InNiO3 (P4mm)

This crystal was derived from BiCoO3 (P4mm) by replacing Co by Ni, then replacing Bi by In.

How was it computed?
We optimised the atoms and lattice with plane-wave PBE in VASP, keeping the symmetry. We then ran r2SCAN (VASP) on the result. For comparison we relaxed it with the machine-learned potential PET-OMat-S.

Computing times, on virtual CPUs of a shared server
Method | k-points | One run
PBE (VASP) | 11×11×10 | 5.1 min on 1 CPU
r2SCAN (VASP) | 11×11×10 | 7.3 min on 4 CPUs
PET-OMat-S | n/a | under 1 s on 1 CPU
One run is the wall time to compute the 5-atom cell from scratch, at fixed geometry with those k-points, plus any analysis of its bands, orbitals and charges, which differs between methods.

A machine-learned potential finds that this structure, once disturbed, distorts and gains at least 342 meV per atom. The density of states is a broadened average over interpolated bands, and can be 20% or more from the value at the Fermi level itself. PBE often misses the gap of magnetic compounds like this one. Bulk InNiO3 was computed with parallel spins. At its relaxed geometry under PBE, the lower of two antiparallel starts ends about 30 meV per magnetic atom lower, so the moment, gap and stability given are not the ground state's.

Where are the atoms?
The crystal is tetragonal, P4mm (No. 99), with a = 3.614 Å, c = 4.514 Å. Its sites are O 2c (0, 1/2, 0.712), 1b (1/2, 1/2, 0.185); Ni 1b (1/2, 1/2, 0.610); In 1a (0, 0, 0.008).

What does the calculation predict?
Method | Formation energy (eV/atom) | Spin moment per atom (μB) | Volume per atom (Å³) | Density of states at E_F (states/eV per atom)
PBE | −0.800 | 0.13 | 11.79 | 0.35
PET-OMat-S | n/a | n/a | 12.07 | n/a
r2SCAN | n/a | 0.19 | n/a | 0.16

It has no band gap in PBE, and the states at the Fermi level are mainly Ni d and O p.

What is known of its stability?
At 0 K, PET-OMat-S finds it unstable, with imaginary vibration at the zone centre (down to 201i cm⁻¹).